Relaxed structures: Sn2NBr

Sheets with different numbers of (010) layers were taken from layered Sn2NBr, stacked as in the bulk. Indices refer to the conventional cell of the ordered crystal (Pmn21). Each sheet stands free in vacuum, and its atoms and in-plane lattice relaxed.

A sheet of Sn2NBr (Pmn21), 1 layer, relaxed in PBE+D3(BJ) (Quantum ESPRESSO):
8
Lattice="3.6421 0 0 0 4.6021 0 0 0 21.6109" pbc="T T F"
Br 0 2.075 6.501
Sn 1.821 3.687 8.008
Sn 0 1.049 9.772
N 1.821 2.393 9.835
N 0 0.092 11.776
Sn 1.821 3.35 11.839
Sn 0 1.386 13.603
Br 1.821 4.376 15.11

A sheet of Sn2NBr (Pmn21), 2 layers, relaxed in PBE+D3(BJ) (Quantum ESPRESSO):
16
Lattice="3.6388 0 0 0 4.6236 0 0 0 33.5276" pbc="T T F"
Br 0 2.091 7.011
Sn 1.819 3.706 8.518
Sn 0 1.061 10.277
N 1.819 2.409 10.34
N 0 0.096 12.277
Sn 1.819 3.374 12.341
Sn 0 1.399 14.101
Br 1.819 4.36 15.556
Br 0 2.048 17.972
Sn 1.819 3.71 19.427
Sn 0 1.062 21.187
N 1.819 2.408 21.25
N 0 0.097 23.188
Sn 1.819 3.373 23.251
Sn 0 1.394 25.01
Br 1.819 4.403 26.516
